Tetragonal YGa6AlN8 from first principles

The starting structure is that of Ga3AlN4 (P-43m), with half of the Al replaced by Y in one ordered arrangement.

We optimised the atoms and lattice with plane-wave r2SCAN in our DFT code, keeping the symmetry. We then ran the hybrid HSE06 (VASP) on the result.

Computing times, on virtual CPUs of a shared AMD EPYC server
Method | k-points | One run
r2SCAN (our DFT code) | 6×6×3 | 82 s on 1 CPU
r2SCAN+SOC (our DFT code) | 6×6×3 | 92 s on 2 CPUs
HSE06 (VASP) | 3×3×2 | not given
HISS+SOC (our DFT code) | 3×3×2 | 6.7 min on 2 CPUs
One run is the wall time to compute the 16-atom cell from scratch, at fixed geometry with those k-points, plus any analysis of its bands, orbitals and charges, which differs between methods.

For the thermal conductivity, force constants were fitted to randomly displaced supercells, with k-meshes of their own, for the phonons' Boltzmann equation with three-phonon, four-phonon and isotope scattering. The crystal is perfect, ordered and at its 0 K volume, and conduction and scattering by electrons are left out. With r2SCAN or PBEsol, half of about 90 measured crystals came within a fifth and nine in ten within a factor of 2, not counting the softest and most anharmonic, for which no value is given. A random alloy can conduct several times less than an ordered one, and tens of times less if its masses differ widely. A learned potential lacks long-range dipole forces, and is typically 10 to 25% from DFT.

data_YGa6AlN8
_symmetry_space_group_name_H-M 'P-42m'
_symmetry_Int_Tables_number 111
_cell_length_a 4.578
_cell_length_b 4.578
_cell_length_c 9.15
_cell_angle_alpha 90
_cell_angle_beta 90
_cell_angle_gamma 90
loop_
_atom_site_label
_atom_site_fract_x
_atom_site_fract_y
_atom_site_fract_z
N1 0.2722 0.2722 0.3579
N2 0.2418 0.7582 0.1157
Al1 0 0 0
Ga1 0 0.5 0.2373
Ga2 0.5 0.5 0
Ga3 0.5 0.5 0.5
Y1 0 0 0.5

At 0 K, r2SCAN finds no imaginary vibration at the zone centre.

Method | Band gap (eV) | Formation energy (eV/atom) | Volume per atom (Å³) | Mean lattice thermal conductivity at 300 K (W/(m K))
r2SCAN | 2.19 | −0.822 | 11.98 | 38.4
HSE06 | 3.08 | n/a | n/a | n/a

In r2SCAN the gap is indirect; the valence edge is mainly N p; the conduction edge is mainly N s and Ga s. The hybrid HISS+SOC in our DFT code disagrees on the band gap, giving 3.91 eV. MN12-L in the program VASP has no result, as it failed a test of convergence.